Relaxed structures: Pb6S2SeTe3

In Pb6S2SeTe3, every Pb atom was replaced by Ge, Sn or Hg. Each began in the structure of Pb6S2SeTe3, and the atoms and the lattice relaxed within its symmetry.

Pb6S2SeTe3 (Pmmm), unstable to distortion according to a learned potential, relaxed in r2SCAN:
{"group": "Pmmm", "cell": {"a": 4.465, "b": 6.318, "c": 13.401}, "sites": [["Pb", "1a", 0, 0, 0], ["Pb", "1h", 0.5, 0.5, 0.5], ["Pb", "2q", 0, 0, 0.3335], ["Pb", "2t", 0.5, 0.5, 0.1739], ["S", "2r", 0, 0.5, 0.3358], ["Se", "1e", 0, 0.5, 0], ["Te", "1d", 0.5, 0, 0.5], ["Te", "2s", 0.5, 0, 0.1671]]}

Ge6S2SeTe3 (Pmmm), unstable to distortion according to a learned potential, relaxed in PBEsol:
{"group": "Pmmm", "cell": {"a": 4.026, "b": 5.694, "c": 12.049}, "sites": [["Ge", "1a", 0, 0, 0], ["Ge", "1h", 0.5, 0.5, 0.5], ["Ge", "2q", 0, 0, 0.3336], ["Ge", "2t", 0.5, 0.5, 0.1753], ["S", "2r", 0, 0.5, 0.3362], ["Se", "1e", 0, 0.5, 0], ["Te", "1d", 0.5, 0, 0.5], ["Te", "2s", 0.5, 0, 0.1671]]}

Sn6S2SeTe3 (Pmmm), unstable to distortion according to a learned potential, relaxed in PBEsol:
{"group": "Pmmm", "cell": {"a": 4.296, "b": 6.085, "c": 12.9}, "sites": [["S", "2r", 0, 0.5, 0.3361], ["Se", "1e", 0, 0.5, 0], ["Sn", "1a", 0, 0, 0], ["Sn", "1h", 0.5, 0.5, 0.5], ["Sn", "2q", 0, 0, 0.3336], ["Sn", "2t", 0.5, 0.5, 0.1745], ["Te", "1d", 0.5, 0, 0.5], ["Te", "2s", 0.5, 0, 0.167]]}

Hg6S2SeTe3 (Pmmm), unstable to distortion according to a learned potential, relaxed in PBEsol:
{"group": "Pmmm", "cell": {"a": 4.08, "b": 5.795, "c": 12.317}, "sites": [["Hg", "1a", 0, 0, 0], ["Hg", "1h", 0.5, 0.5, 0.5], ["Hg", "2q", 0, 0, 0.3338], ["Hg", "2t", 0.5, 0.5, 0.1767], ["S", "2r", 0, 0.5, 0.3353], ["Se", "1e", 0, 0.5, 0], ["Te", "1d", 0.5, 0, 0.5], ["Te", "2s", 0.5, 0, 0.1684]]}

Hg6S2SeTe3 (Pmmm), unstable to distortion according to a learned potential, relaxed in r2SCAN+rVV10:
{"group": "Pmmm", "cell": {"a": 4.104, "b": 5.837, "c": 12.386}, "sites": [["Hg", "1a", 0, 0, 0], ["Hg", "1h", 0.5, 0.5, 0.5], ["Hg", "2q", 0, 0, 0.3338], ["Hg", "2t", 0.5, 0.5, 0.177], ["S", "2r", 0, 0.5, 0.3358], ["Se", "1e", 0, 0.5, 0], ["Te", "1d", 0.5, 0, 0.5], ["Te", "2s", 0.5, 0, 0.1686]]}

Sn6S2SeTe3 (Pmmm), held on the lattice of Pb6S2SeTe3, relaxed in r2SCAN:
{"group": "Pmmm", "cell": {"a": 4.46, "b": 6.334, "c": 13.384}, "sites": [["S", "2r", 0, 0.5, 0.3355], ["Se", "1e", 0, 0.5, 0], ["Sn", "1a", 0, 0, 0], ["Sn", "1h", 0.5, 0.5, 0.5], ["Sn", "2q", 0, 0, 0.3336], ["Sn", "2t", 0.5, 0.5, 0.1741], ["Te", "1d", 0.5, 0, 0.5], ["Te", "2s", 0.5, 0, 0.1674]]}

Sn6S2SeTe3 (Pmmm), held on the lattice of Pb6S2SeTe3, relaxed in PBEsol:
{"group": "Pmmm", "cell": {"a": 4.396, "b": 6.25, "c": 13.198}, "sites": [["S", "2r", 0, 0.5, 0.3357], ["Se", "1e", 0, 0.5, 0], ["Sn", "1a", 0, 0, 0], ["Sn", "1h", 0.5, 0.5, 0.5], ["Sn", "2q", 0, 0, 0.3336], ["Sn", "2t", 0.5, 0.5, 0.1745], ["Te", "1d", 0.5, 0, 0.5], ["Te", "2s", 0.5, 0, 0.1672]]}
